Relaxed structures: Nb2Mo3Se10

Sheets with different numbers of layers were taken from layered Nb2Mo3Se10, stacked as in the bulk. Each sheet stands free in vacuum, and its atoms and in-plane lattice relaxed.

A sheet of Nb2Mo3Se10 (Cm), 1 layer, relaxed in r2SCAN+D3(BJ):
15
Lattice="3.3708 0 0 -1.6854 14.5827 0 0 0 16.4696" pbc="T T F"
Se 0 7.667 6.545
Se 0 1.983 6.592
Se 1.685 4.835 6.599
Se 1.685 10.71 6.611
Se 0 13.708 6.553
Mo 1.685 1.037 8.239
Mo 0 3.887 8.239
Mo 1.685 6.764 8.239
Nb 0 9.557 8.239
Nb 1.685 12.752 8.239
Se 0 1.983 9.886
Se 1.685 4.835 9.879
Se 0 7.667 9.933
Se 1.685 10.71 9.866
Se 0 13.708 9.925

A sheet of Nb2Mo3Se10 (Cm), 1 layer, relaxed in rVV10:
15
Lattice="3.4149 0 0 -1.7074 14.7776 0 0 0 16.4696" pbc="T T F"
Se 0 7.774 6.513
Se 0 13.886 6.523
Se 0 2.008 6.56
Se 1.707 4.901 6.567
Se 1.707 10.851 6.581
Mo 1.707 1.049 8.239
Mo 0 3.939 8.239
Mo 1.707 6.858 8.239
Nb 0 9.693 8.239
Nb 1.707 12.917 8.239
Se 0 2.008 9.918
Se 1.707 4.901 9.911
Se 1.707 10.85 9.897
Se 0 7.774 9.964
Se 0 13.886 9.955

A sheet of Nb2Mo3Se10 (Cm), 2 layers, relaxed in r2SCAN+D3(BJ):
30
Lattice="3.3682 0 0 -1.6841 14.5846 0 0 0 22.9197" pbc="T T F"
Se 0 1.973 6.628
Se 1.684 4.826 6.629
Se 0 7.664 6.561
Se 1.684 10.711 6.618
Se 0 13.705 6.575
Mo 1.684 1.026 8.275
Mo 0 3.881 8.274
Mo 1.684 6.762 8.262
Nb 0 9.56 8.251
Nb 1.684 12.744 8.265
Se 0 1.972 9.914
Se 1.684 4.839 9.901
Se 0 7.678 9.941
Se 1.684 10.701 9.879
Se 0 13.69 9.95
Se 0 0.105 12.996
Se 1.684 2.963 13.027
Se 0 5.821 13.025
Se 1.684 8.669 12.964
Se 0 11.705 13.04
Mo 0 2.022 14.669
Mo 1.684 4.875 14.66
Mo 0 7.756 14.651
Nb 1.684 10.55 14.659
Nb 0 13.738 14.677
Se 1.684 2.973 16.313
Se 0 5.829 16.298
Se 1.684 8.658 16.35
Se 0 11.693 16.3
Se 0 0.114 16.366

A sheet of Nb2Mo3Se10 (Cm), 2 layers, relaxed in rVV10:
30
Lattice="3.4165 0 0 -1.7082 14.793 0 0 0 22.9197" pbc="T T F"
Se 0 7.787 6.504
Se 0 13.905 6.515
Se 0 2.009 6.57
Se 1.708 4.906 6.572
Se 1.708 10.87 6.559
Mo 1.708 1.047 8.248
Mo 0 3.946 8.249
Mo 1.708 6.872 8.237
Nb 0 9.714 8.224
Nb 1.708 12.931 8.235
Se 0 2.007 9.918
Se 1.708 4.918 9.907
Se 0 7.804 9.946
Se 1.708 10.86 9.884
Se 0 13.887 9.952
Se 0 0.09 12.993
Se 1.708 2.994 13.021
Se 0 5.898 13.02
Se 1.708 8.793 12.959
Se 0 11.86 13.036
Mo 0 2.039 14.695
Mo 1.708 4.936 14.685
Mo 0 7.862 14.677
Nb 1.708 10.7 14.687
Nb 0 13.92 14.707
Se 0 0.103 16.425
Se 1.708 3.005 16.37
Se 0 5.905 16.354
Se 1.708 8.778 16.407
Se 0 11.849 16.36
